Relaxed structures: LiAg2F6

In LiAg2F6, every F atom was replaced by H, O or Cl. Each began in the structure of LiAg2F6, and the atoms and the lattice relaxed within its symmetry.

LiAg2F6 (P321), unstable to distortion according to a learned potential, relaxed in PBEsol (VASP):
{"group": "P321", "cell": {"a": 5.358, "c": 4.789}, "sites": [["Ag", "2d", "1/3", "2/3", 0.2551], ["F", "3e", 0, 0.6556, 0], ["F", "3f", 0, 0.3614, 0.5], ["Li", "1a", 0, 0, 0]]}

LiAg2O6 (P321), held on the lattice of LiAg2F6, relaxed in PBEsol (VASP):
{"group": "P321", "cell": {"a": 5.358, "c": 4.789}, "sites": [["Ag", "2d", "1/3", "2/3", 0.2576], ["Li", "1a", 0, 0, 0], ["O", "3e", 0, 0.6451, 0], ["O", "3f", 0, 0.3422, 0.5]]}
